Crystal record: Rb3CdNi2F9 (P4/mmm)

The starting structure is that of K3MgCu2F9 (P4/mmm), with Cu replaced by Ni, Mg replaced by Cd, and K replaced by Rb.

VASP relaxed the atoms and the lattice in PBE+U, with PBE PAW potentials (F, Ni_pv, Rb_sv, Cd), a 520 eV cutoff, Gaussian smearing of 0.05 eV, U = 6.2 eV on Ni d and 5×5×2 k-points along the computed cell's own vectors. r2SCAN was run once at that geometry, with no U, from the same starting spins. The spins are collinear and spin–orbit coupling is left out, so no moment has an orbital part. An atom's moment is the part within a sphere round it, so the atoms' moments needn't add up to the cell's. In a test, such moments on V to Ni lay typically 0.2 to 0.4 μB from measured ordered moments. In a test, a search of spin orders like the one below ended with antiparallel spins for three in four known antiferromagnets, and with parallel ones for seven in eight ferromagnets.

Computing times, on virtual CPUs of a shared server
Method | k-points | Work | Runs | Total CPU time
PBE+U (VASP) | 5×5×2 | 1 cell of 15 atoms, relaxed | 5 | 44 min
r2SCAN (VASP) | 5×5×2 | 1 cell of 15 atoms, fixed geometry | 1 | 41 min
A total includes any relaxation, mostly from another method's geometry, and further runs for band edges, spin states, other properties or references, whose cells and meshes can differ.

The PBE+U formation energy is against the pure elements, each relaxed by the same method but with no U on Ni. It includes the fitted corrections of Wang et al. (2021) that the Materials Project uses: −0.462 eV for each F and −2.541 eV for each Ni. In a test on known compounds, such values lay typically 0.05 eV per atom from measured enthalpies, and over 0.18 in one case of ten. It doesn't show whether the crystal is stable against other compounds.

The crystal is tetragonal (P4/mmm). Its 15-atom cell in JSON:
{"lattice_angstrom": [[4.2837, 0.0, 0.0], [0.0, 4.2837, 0.0], [0.0, 0.0, 12.732]], "species": ["F", "F", "F", "F", "F", "F", "F", "F", "F", "Ni", "Ni", "Rb", "Rb", "Rb", "Cd"], "fractional": [[0.5, 0.0, 0.0], [0.5, 0.0, 0.3406], [0.5, 0.0, 0.6594], [0.5, 0.5, 0.8152], [0.5, 0.5, 0.1848], [0.5, 0.5, 0.5], [0.0, 0.5, 0.0], [0.0, 0.5, 0.3406], [0.0, 0.5, 0.6594], [0.5, 0.5, 0.3415], [0.5, 0.5, 0.6585], [0.0, 0.0, 0.8196], [0.0, 0.0, 0.1804], [0.0, 0.0, 0.5], [0.5, 0.5, 0.0]]}

Spin moments in μB, in the same order of atoms:
PBE+U: 0.00 0.04 −0.04 −0.02 0.02 0.00 0.00 0.04 −0.04 1.85 −1.85 0.00 0.00 0.00 0.00
r2SCAN: 0.00 0.06 −0.06 −0.03 0.03 0.00 0.00 0.06 −0.06 1.78 −1.78 0.00 0.00 0.00 0.00

Net spin moment of the 15-atom cell: PBE+U gives 0.00 μB, r2SCAN gives 0.00 μB
Formation energy: PBE+U gives −2.647 eV/atom
Volume: PBE+U gives 15.58 Å³ per atom

In PBE+U the state given has antiparallel spins that cancel, and a gap at the computed k-points. Its spins started with sizes of 3 μB on Ni. The crystal was first relaxed from a start with parallel spins, and one other pattern of signs was then tried at that geometry. That lay 6 meV per atom of Ni below the first state, so it was relaxed in its turn and is the one given. The first had parallel spins, with a net moment of 4.00 μB for this cell. So small a difference leaves the true order open. The relaxation kept the symmetry of the atoms and their starting spins. Any distortions of under 0.02 Å were then averaged out.